Relaxed structures: RbHgF2Br

Films of RbHgF2Br with (010) faces were cut to different thicknesses. Each has the bulk's composition, and bare surfaces. Indices refer to the conventional cell of the ordered crystal (P21/m). The in-plane lattice was held at the bulk's, and all atoms relaxed.

RbHgF2Br (P21/m), relaxed in PBEsol:
{"group": "P2_1/m", "cell": {"a": 6.612, "b": 4.844, "c": 8.077, "beta": 95.28}, "sites": [["Br", "2e", 0.492, 0.25, 0.2068], ["F", "2e", 0.0335, 0.25, 0.3432], ["F", "2e", 0.036, 0.25, 0.9153], ["Hg", "2e", 0.1729, 0.75, 0.9009], ["Rb", "2e", 0.1978, 0.75, 0.3953]]}

RbHgF2Br (P21/m), relaxed in r2SCAN+D3(BJ)-ATM:
{"group": "P2_1/m", "cell": {"a": 6.486, "b": 4.689, "c": 8.258, "beta": 98.33}, "sites": [["Br", "2e", 0.4766, 0.25, 0.1951], ["F", "2e", 0.0185, 0.25, 0.3424], ["F", "2e", 0.0239, 0.25, 0.9098], ["Hg", "2e", 0.1818, 0.75, 0.9098], ["Rb", "2e", 0.2068, 0.75, 0.4051]]}

The (010) surface of RbHgF2Br (P21/m), 4.8 Å film, relaxed in r2SCAN:
10
Lattice="8.219 -0.0865 0 -0.6894 6.5838 0 0 0 15.4216" pbc="T T F"
Rb 3.203 1.254 6.376
F 0.701 0.093 6.503
Br 6.197 3.472 6.644
F 4.738 6.482 6.741
Hg 7.197 1.238 7.12
Hg 0.332 5.26 8.302
F 2.792 0.016 8.681
Br 1.332 3.025 8.777
F 6.829 6.405 8.919
Rb 4.327 5.243 9.046

The (010) surface of RbHgF2Br (P21/m), 4.8 Å film, relaxed in PBEsol:
10
Lattice="8.0778 -0.0005 0 -0.6087 6.5839 0 0 0 15.4216" pbc="T T F"
Rb 3.13 1.303 6.407
F 0.686 0.089 6.484
Br 6.191 3.604 6.607
F 5.349 0.012 6.778
Hg 7.082 1.374 7.243
Hg 0.388 5.209 8.179
F 2.12 6.571 8.644
Br 1.278 2.979 8.815
F 6.783 6.494 8.938
Rb 4.339 5.281 9.015

The (010) surface of RbHgF2Br (P21/m), 4.8 Å film, relaxed in r2SCAN+D3(BJ)-ATM:
10
Lattice="8.2544 -0.1977 0 -0.7829 6.4421 0 0 0 15.4216" pbc="T T F"
Rb 3.232 1.179 6.357
F 0.704 0.087 6.495
Br 6.169 3.326 6.671
F 4.657 6.23 6.725
Hg 7.237 1.107 7.074
Hg 0.235 5.138 8.347
F 2.814 0.015 8.697
Br 1.303 2.918 8.751
F 6.767 6.158 8.927
Rb 4.24 5.066 9.064

The (010) surface of RbHgF2Br (P21/m), 7.3 Å film, relaxed in r2SCAN:
15
Lattice="8.219 -0.0865 0 -0.6894 6.5838 0 0 0 17.8432" pbc="T T F"
Br 6.147 3.295 6.383
Rb 3.203 1.132 6.452
F 4.75 6.332 6.571
Hg 7.231 1.111 6.747
F 0.049 6.547 6.681
F 7.386 0.045 8.922
F 2.877 0.143 8.922
Br 1.277 3.176 8.922
Rb 4.397 5.061 8.922
Hg 0.278 5.477 8.922
Hg 7.231 1.111 11.096
F 0.049 6.547 11.162
F 4.75 6.332 11.272
Rb 3.203 1.132 11.392
Br 6.147 3.295 11.461

The (010) surface of RbHgF2Br (P21/m), 7.3 Å film, relaxed in PBEsol:
15
Lattice="8.0778 -0.0005 0 -0.6087 6.5839 0 0 0 17.8432" pbc="T T F"
Br 6.001 3.332 6.31
Rb 3.159 1.154 6.447
F 4.748 6.334 6.555
F 0.122 6.533 6.635
Hg 7.099 1.184 6.691
F 2.851 0.235 8.922
F 7.29 0.21 8.922
Br 1.306 3.237 8.922
Rb 4.434 5.129 8.922
Hg 0.362 5.526 8.922
Hg 7.099 1.184 11.152
F 0.122 6.533 11.208
F 4.748 6.334 11.288
Rb 3.159 1.154 11.396
Br 6.001 3.332 11.534

The (010) surface of RbHgF2Br (P21/m), 7.3 Å film, relaxed in r2SCAN+D3(BJ)-ATM:
15
Lattice="8.2544 -0.1977 0 -0.7829 6.4421 0 0 0 17.8432" pbc="T T F"
Rb 3.221 1.07 6.455
Br 6.177 3.195 6.463
F 4.666 6.118 6.571
F -0.048 6.408 6.69
Hg 7.268 1.006 6.78
F 7.401 -0.116 8.922
F 2.878 0.092 8.922
Br 1.229 3.026 8.922
Rb 4.283 4.863 8.922
Hg 0.165 5.301 8.922
Hg 7.268 1.006 11.063
F -0.048 6.408 11.154
F 4.666 6.118 11.272
Rb 3.221 1.07 11.388
Br 6.177 3.195 11.38

The (010) surface of RbHgF2Br (P21/m), 9.7 Å film, relaxed in r2SCAN:
20
Lattice="8.219 -0.0865 0 -0.6894 6.5838 0 0 0 20.2648" pbc="T T F"
Rb 3.168 1.236 6.424
Br 6.11 3.476 6.493
F 0.673 0.117 6.708
F 4.737 6.491 6.657
Hg 7.185 1.295 6.914
Br 1.275 3.246 8.825
Hg 0.238 5.526 8.822
F 2.833 0.202 8.856
F 7.4 0.148 9.05
Rb 4.367 5.187 8.966
F 0.129 6.349 11.215
Rb 3.163 1.31 11.299
Hg 7.291 0.971 11.443
Br 6.255 3.251 11.44
F 4.697 6.296 11.409
Hg 0.345 5.203 13.35
F 2.793 0.007 13.608
F 6.856 6.38 13.557
Br 1.419 3.021 13.772
Rb 4.361 5.261 13.841

The (010) surface of RbHgF2Br (P21/m), 9.7 Å film, relaxed in PBEsol:
20
Lattice="8.0778 -0.0005 0 -0.6087 6.5839 0 0 0 20.2648" pbc="T T F"
Rb 3.128 1.243 6.413
Br 5.965 3.498 6.424
F 0.67 0.085 6.641
F 4.737 6.475 6.619
Hg 7.058 1.349 6.831
Br 1.306 3.281 8.771
Hg 0.318 5.546 8.807
F 2.795 0.277 8.858
F 7.299 0.275 9.021
Rb 4.389 5.247 8.952
F 0.17 6.309 11.244
Rb 3.08 1.336 11.313
F 4.674 6.306 11.407
Hg 7.151 1.037 11.458
Br 6.163 3.303 11.494
Hg 0.411 5.234 13.434
F 2.732 0.109 13.646
F 6.799 6.498 13.624
Br 1.504 3.085 13.841
Rb 4.341 5.34 13.852

The (010) surface of RbHgF2Br (P21/m), 9.7 Å film, relaxed in r2SCAN+D3(BJ)-ATM:
20
Lattice="8.2544 -0.1977 0 -0.7829 6.4421 0 0 0 20.2648" pbc="T T F"
Rb 3.19 1.198 6.443
Br 6.155 3.389 6.577
F 0.679 0.13 6.738
F 4.654 6.292 6.669
Hg 7.224 1.195 6.97
Hg 0.135 5.365 8.832
F 2.849 0.153 8.856
Br 1.222 3.102 8.885
Rb 4.264 4.991 8.978
F 7.414 0.002 9.066
F 0.057 6.242 11.199
Rb 3.207 1.253 11.287
Hg 7.337 0.88 11.433
Br 6.25 3.143 11.38
F 4.623 6.091 11.409
Hg 0.247 5.05 13.295
F 6.793 6.115 13.527
F 2.817 -0.047 13.595
Br 1.316 2.856 13.688
Rb 4.281 5.047 13.822
